Orthorhombic Ta2P from first principles

This crystal was derived from V2P (Pnma) by replacing V by Ta.

PBEsol: plane-wave DFT (GPAW), gave the structure
HSE06: hybrid DFT (VASP), at the PBEsol geometry
PET-OMat-S: machine-learned potential, relaxed for itself
OFR2: meta-GGA DFT (VASP), relaxed for itself

Computing times, on virtual CPUs of a shared Intel Xeon server
Method | k-points | One run
PBEsol (GPAW) | 5×10×4 | 1.8 min on 8 CPUs
r2SCAN (VASP) | 5×10×4 | not given
OFR2 (VASP) | 5×10×4 | not given
HSE06 (VASP) | 6×12×6 | not given
PET-OMat-S | n/a | under 1 s on 1 CPU
One run is the wall time to compute the 12-atom cell from scratch, at fixed geometry with those k-points, plus any analysis of its bands, orbitals and charges, which differs between methods. HSE06 (VASP) takes its exact exchange from every second k-point along each axis.

The formation energy's elemental references include orthorhombic P. HSE06 tends to make a metal's bands too wide and its moments too large, so a GGA is often nearer to measurement. OFR2 is an orbital-free form of r2SCAN, made for metals, which takes the density's Laplacian in place of the kinetic energy density. The density of states is a broadened average over interpolated bands, and can be 20% or more from the value at the Fermi level itself.

Orthorhombic, Pnma (No. 62), with a = 6.667 Å, b = 3.384 Å, c = 8.247 Å
P 4c (0.275, 1/4, 0.155)
Ta 4c (0.016, 1/4, 0.832), 4c (0.153, 1/4, 0.443)

Method | Formation energy (eV/atom) | Volume per atom (Å³) | Bulk modulus (GPa) | Density of states within 0.4 eV of E_F (states/eV per atom)
PBEsol | −0.739 | 15.51 | n/a | 0.56
HSE06 | n/a | n/a | n/a | 0.42
PET-OMat-S | −0.684 | 15.90 | 204 | n/a
OFR2 | −0.656 | 15.58 | n/a | 0.55

It has no band gap in PBEsol, and the states at the Fermi level are mainly Ta d. It has none in HSE06 either.

At 0 K, PET-OMat-S finds no imaginary vibration in a supercell of 24 atoms.